YNi3B2 (P6/mmm)

This crystal was modelled from YRh3B2 (P6/mmm) by replacing Rh by Ni.

Structure relaxed by r2SCAN in the program VASP. Relaxed separately: the hybrid HSE06 (VASP) and PBEsol (VASP).

Computing times, on virtual CPUs of a shared Intel Xeon server
Method | k-points | One run
r2SCAN (VASP) | 8×8×13 | not given
PBEsol (VASP) | 8×8×13 | not given
v2-sregTM (VASP) | 8×8×13 | not given
r2SCAN+rVV10 (VASP) | 8×8×13 | not given
HSE06 (VASP) | 6×6×10 | not given
RPA@r2SCAN (VASP) | n/a | not given
PBEsol+DMFT (w2dynamics) | 18×14×14 | 6.8 min on 8 CPUs
One run is the wall time to compute the 6-atom cell from scratch, at fixed geometry with those k-points, plus any analysis of its bands, orbitals and charges, which differs between methods. HSE06 (VASP) takes its exact exchange from every second k-point along each axis. The RPA's time for a cell covers about twenty starts of its program, on the primitive cell and several k-meshes, which count as one run. DMFT's k-points and times are for primitive cells, which can have fewer atoms, and one run covers its bands and all the iterations of its loop.

A machine-learned potential finds that this structure, once disturbed, distorts and gains at least 14 meV per atom. The properties listed below are for a state with no moment on Ni. HSE06 tends to make a metal's bands too wide and its moments too large, so a GGA is often nearer to measurement. The density of states is a broadened average over interpolated bands, and can be 20% or more from the value at the Fermi level itself.

The crystal is hexagonal, P6/mmm (No. 191), with a = 4.956 Å, c = 3.112 Å. Its sites are B 2c (1/3, 2/3, 0); Y 1a (0, 0, 0); Ni 3g (0, 1/2, 1/2).

At 0 K, PBEsol finds no imaginary vibration at the zone centre, though the machine-learned potential SevenNet-0 finds it unstable, with imaginary vibration in a supercell of 48 atoms (down to 54i cm⁻¹). The RPA's numerical error is about 5 meV per atom in a crystal with a clear gap and 15 in one without, or at times three times that, so it doesn't resolve smaller differences. Its formation energies count from magnetic elements whose own energies can be 0.1 to 0.2 eV per atom off. In RPA@r2SCAN (VASP), at the r2SCAN geometry, this crystal's formation energy from the elements is −0.421 eV/atom.

Property | r2SCAN | HSE06 | PBEsol
Formation energy (eV/atom) | −0.461 | −0.437 | −0.497
Volume per atom (Å³) | 11.03 | 10.97 | 10.86
Bulk modulus (GPa) | 200 | n/a | 204
Density of states at E_F (states/eV per atom) | 0.57 | 0.30 | 0.61
Shear modulus (GPa) | 96 | n/a | 99
Debye temperature from elasticity (K) | 546 | n/a | 552

It has no band gap in r2SCAN, and the states at the Fermi level are mainly Ni d. It has none in HSE06 either. Local-orbital vdW-DF2 in the program SIESTA disagrees on the volume per atom, giving 12.00 Å³. Dynamical mean-field theory (PBEsol+DMFT in w2dynamics; U = 8.5 eV and J = 0.93 eV on Ni d) describes the paramagnet at 600 K. Such results depend on U and J. The paramagnet is a Fermi liquid. It has a mass enhancement of 1.2 and no large unscreened d moment.